Relaxed structures: Cu3N

The amount of Cr in Cu3N was varied, by putting it in place of one Cu atom in cells of 64, 32 and 16 atoms. In each cell the atoms and the lattice relaxed.

Cu3N (Pm-3m), relaxed in SCAN (VASP):
{"group": "Pm-3m", "cell": {"a": 3.782}, "sites": [["Cu", "3c", 0, 0.5, 0.5], ["N", "1b", 0.5, 0.5, 0.5]]}

Cu3N (Pm-3m), relaxed in HSEsol (VASP):
{"group": "Pm-3m", "cell": {"a": 3.781}, "sites": [["Cu", "3c", 0, 0.5, 0.5], ["N", "1b", 0.5, 0.5, 0.5]]}

Cr substituting for Cu in Cu3N (Pm-3m), 2.08% Cr, spin-polarized, relaxed in r2SCAN (our DFT code):
{"group": "I4/mmm", "cell": {"a": 10.709, "c": 15.236}, "sites": [["Cr", "2a", 0, 0, 0], ["Cu", "2b", 0, 0, 0.5], ["Cu", "4c", 0, 0.5, 0], ["Cu", "4d", 0, 0.5, 0.25], ["Cu", "4e", 0, 0, 0.2546], ["Cu", "8f", 0.25, 0.25, 0.25], ["Cu", "8h", 0.2452, 0.2452, 0], ["Cu", "16m", 0.1253, 0.1253, 0.1308], ["Cu", "16m", 0.1254, 0.1254, 0.3766], ["Cu", "32o", 0.1249, 0.3749, 0.3751], ["N", "4e", 0, 0, 0.1325], ["N", "4e", 0, 0, 0.3775], ["N", "8g", 0, 0.5, 0.125], ["N", "16m", 0.2498, 0.2498, 0.1249]]}

Cr substituting for Cu in Cu3N (Pm-3m), 2.08% Cr, spin-polarized, relaxed in PBEsol (our DFT code):
{"group": "I4/mmm", "cell": {"a": 10.646, "c": 15.105}, "sites": [["Cr", "2a", 0, 0, 0], ["Cu", "2b", 0, 0, 0.5], ["Cu", "4c", 0, 0.5, 0], ["Cu", "4d", 0, 0.5, 0.25], ["Cu", "4e", 0, 0, 0.253], ["Cu", "8f", 0.25, 0.25, 0.25], ["Cu", "8h", 0.2453, 0.2453, 0], ["Cu", "16m", 0.1252, 0.1252, 0.3763], ["Cu", "16m", 0.1254, 0.1254, 0.1294], ["Cu", "32o", 0.1248, 0.3749, 0.375], ["N", "4e", 0, 0, 0.1298], ["N", "4e", 0, 0, 0.3766], ["N", "8g", 0, 0.5, 0.125], ["N", "16m", 0.2499, 0.2499, 0.3751]]}

Cr substituting for Cu in Cu3N (Pm-3m), 2.08% Cr, spin-polarized, relaxed in HSE06 (our DFT code):
{"group": "I4/mmm", "cell": {"a": 10.794, "c": 15.367}, "sites": [["Cr", "2a", 0, 0, 0], ["Cu", "2b", 0, 0, 0.5], ["Cu", "4c", 0, 0.5, 0], ["Cu", "4d", 0, 0.5, 0.25], ["Cu", "4e", 0, 0, 0.2549], ["Cu", "8f", 0.25, 0.25, 0.25], ["Cu", "8h", 0.2458, 0.2458, 0], ["Cu", "16m", 0.1252, 0.1252, 0.1309], ["Cu", "16m", 0.1254, 0.1254, 0.3767], ["Cu", "32o", 0.125, 0.375, 0.3752], ["N", "4e", 0, 0, 0.1329], ["N", "4e", 0, 0, 0.3776], ["N", "8g", 0, 0.5, 0.125], ["N", "16m", 0.2498, 0.2498, 0.125]]}

Cr substituting for Cu in Cu3N (Pm-3m), 4.17% Cr, spin-polarized, relaxed in r2SCAN (our DFT code):
{"group": "P4/mmm", "cell": {"a": 7.571, "c": 7.658}, "sites": [["Cr", "1a", 0, 0, 0], ["Cu", "1b", 0, 0, 0.5], ["Cu", "1c", 0.5, 0.5, 0], ["Cu", "1d", 0.5, 0.5, 0.5], ["Cu", "2e", 0, 0.5, 0.5], ["Cu", "2f", 0, 0.5, 0], ["Cu", "8s", 0, 0.2512, 0.2586], ["Cu", "8t", 0.2501, 0.5, 0.2496], ["N", "2g", 0, 0, 0.2591], ["N", "2h", 0.5, 0.5, 0.2499], ["N", "4i", 0, 0.5, 0.2497]]}

Cr substituting for Cu in Cu3N (Pm-3m), 4.17% Cr, spin-polarized, relaxed in PBEsol (our DFT code):
{"group": "P4/mmm", "cell": {"a": 7.535, "c": 7.549}, "sites": [["Cr", "1a", 0, 0, 0], ["Cu", "1b", 0, 0, 0.5], ["Cu", "1c", 0.5, 0.5, 0], ["Cu", "1d", 0.5, 0.5, 0.5], ["Cu", "2e", 0, 0.5, 0.5], ["Cu", "2f", 0, 0.5, 0], ["Cu", "8s", 0, 0.2511, 0.254], ["Cu", "8t", 0.2502, 0.5, 0.2503], ["N", "2g", 0, 0, 0.254], ["N", "2h", 0.5, 0.5, 0.2498], ["N", "4i", 0, 0.5, 0.2502]]}

Cr substituting for Cu in Cu3N (Pm-3m), 4.17% Cr, spin-polarized, relaxed in HSE06 (our DFT code):
{"group": "P4/mmm", "cell": {"a": 7.632, "c": 7.745}, "sites": [["Cr", "1a", 0, 0, 0], ["Cu", "1b", 0, 0, 0.5], ["Cu", "1c", 0.5, 0.5, 0], ["Cu", "1d", 0.5, 0.5, 0.5], ["Cu", "2e", 0, 0.5, 0.5], ["Cu", "2f", 0, 0.5, 0], ["Cu", "8s", 0, 0.2511, 0.2586], ["Cu", "8t", 0.2501, 0.5, 0.2494], ["N", "2g", 0, 0, 0.2607], ["N", "2h", 0.5, 0.5, 0.2499], ["N", "4i", 0, 0.5, 0.2499]]}

Cr substituting for Cu in Cu3N (Pm-3m), 8.33% Cr, spin-polarized, relaxed in r2SCAN (our DFT code):
{"group": "I4/mmm", "cell": {"a": 7.564, "c": 7.752}, "sites": [["Cr", "2a", 0, 0, 0], ["Cu", "2b", 0, 0, 0.5], ["Cu", "4c", 0, 0.5, 0], ["Cu", "16n", 0, 0.2511, 0.2597], ["N", "4d", 0, 0.5, 0.25], ["N", "4e", 0, 0, 0.26]]}

Cr substituting for Cu in Cu3N (Pm-3m), 8.33% Cr, spin-polarized, relaxed in PBEsol (our DFT code):
{"group": "I4/mmm", "cell": {"a": 7.536, "c": 7.608}, "sites": [["Cr", "2a", 0, 0, 0], ["Cu", "2b", 0, 0, 0.5], ["Cu", "4c", 0, 0.5, 0], ["Cu", "16n", 0, 0.251, 0.2557], ["N", "4d", 0, 0.5, 0.25], ["N", "4e", 0, 0, 0.2553]]}

Cr substituting for Cu in Cu3N (Pm-3m), 8.33% Cr, spin-polarized, relaxed in LDA (GPAW) (doubtful):
{"group": "I4/mmm", "cell": {"a": 7.486, "c": 7.484}, "sites": [["Cr", "2a", 0, 0, 0], ["Cu", "2b", 0, 0, 0.5], ["Cu", "4c", 0, 0.5, 0], ["Cu", "16n", 0, 0.2509, 0.25], ["N", "4d", 0, 0.5, 0.25], ["N", "4e", 0, 0, 0.2533]]}

Cr substituting for Cu in Cu3N (Pm-3m), 8.33% Cr, spin-polarized, relaxed in SCAN (VASP):
{"group": "I4/mmm", "cell": {"a": 7.553, "c": 7.743}, "sites": [["Cr", "2a", 0, 0, 0], ["Cu", "2b", 0, 0, 0.5], ["Cu", "4c", 0, 0.5, 0], ["Cu", "16n", 0, 0.2507, 0.26], ["N", "4d", 0, 0.5, 0.25], ["N", "4e", 0, 0, 0.2602]]}

Cr substituting for Cu in Cu3N (Pm-3m), 8.33% Cr, spin-polarized, relaxed in HSEsol (VASP):
{"group": "I4/mmm", "cell": {"a": 7.552, "c": 7.787}, "sites": [["Cr", "2a", 0, 0, 0], ["Cu", "2b", 0, 0, 0.5], ["Cu", "4c", 0, 0.5, 0], ["Cu", "16n", 0, 0.2511, 0.2599], ["N", "4d", 0, 0.5, 0.25], ["N", "4e", 0, 0, 0.2617]]}
